Crystal record: Ba4SrCa2 (R-3m)

The starting structure is a calculated one from the Alexandria database (agm005845615).

How was it computed?
r2SCAN: meta-GGA DFT (our DFT code), gave the structure
PBEsol: plane-wave DFT (our DFT code), relaxed for itself
PET-MAD-S 1.6: machine-learned potential, relaxed for itself
HSE06: hybrid DFT (our DFT code), relaxed for itself

Computing times, on virtual CPUs of a shared AMD EPYC server
Method | k-points | One run
r2SCAN (our DFT code) | 7×7×7 | 76 s on 2 CPUs
r2SCAN (VASP) | 7×7×7 | not given
PBEsol (our DFT code) | 7×7×7 | 73 s on 1 CPU
r2SCAN+SOC (our DFT code) | 7×7×7 | 2.1 min on 4 CPUs
OFR2 (VASP) | 7×7×7 | not given
HSE06 (our DFT code) | 7×7×7 | 83 s on 16 CPUs
HSE12s (our DFT code) | 7×7×7 | 72 s on 16 CPUs
PET-MAD-S 1.6 | n/a | under 1 s on 1 CPU
One run is the wall time to compute the 7-atom cell from scratch, at fixed geometry with those k-points, plus any analysis of its bands, orbitals and charges, which differs between methods.

HSE06 tends to make a metal's bands too wide and its moments too large, so a GGA is often nearer to measurement. The density of states is a broadened average over interpolated bands, and can be 20% or more from the value at the Fermi level itself.

Where are the atoms?
The crystal is trigonal (R-3m). Its primitive cell in extended XYZ format, in Å:
7
Lattice="3.4075 5.902 0 -3.4075 5.902 0 0 -3.9347 9.743" pbc="T T T"
Ca 0 0 4.193
Ca 0 7.869 5.55
Sr 0 0 0
Ba 0 0 8.229
Ba 0 7.869 1.514
Ba 0 3.935 2.865
Ba 0 3.935 6.878

What is known of its stability?
At 0 K, PBEsol finds no imaginary vibration at the zone centre.

What does the calculation predict?
Formation energy (eV/atom): r2SCAN gives 0.014, PBEsol gives 0.015, PET-MAD-S 1.6 gives 0.016, HSE06 gives 0.018
Bulk modulus (GPa): PBEsol gives 12, PET-MAD-S 1.6 gives 11, HSE06 gives 11
Density of states within 0.4 eV of E_F (states/eV per atom): r2SCAN gives 1.34, PBEsol gives 1.36, HSE06 gives 1.16
Shear modulus (GPa): PBEsol gives 7, PET-MAD-S 1.6 gives 5, HSE06 gives 7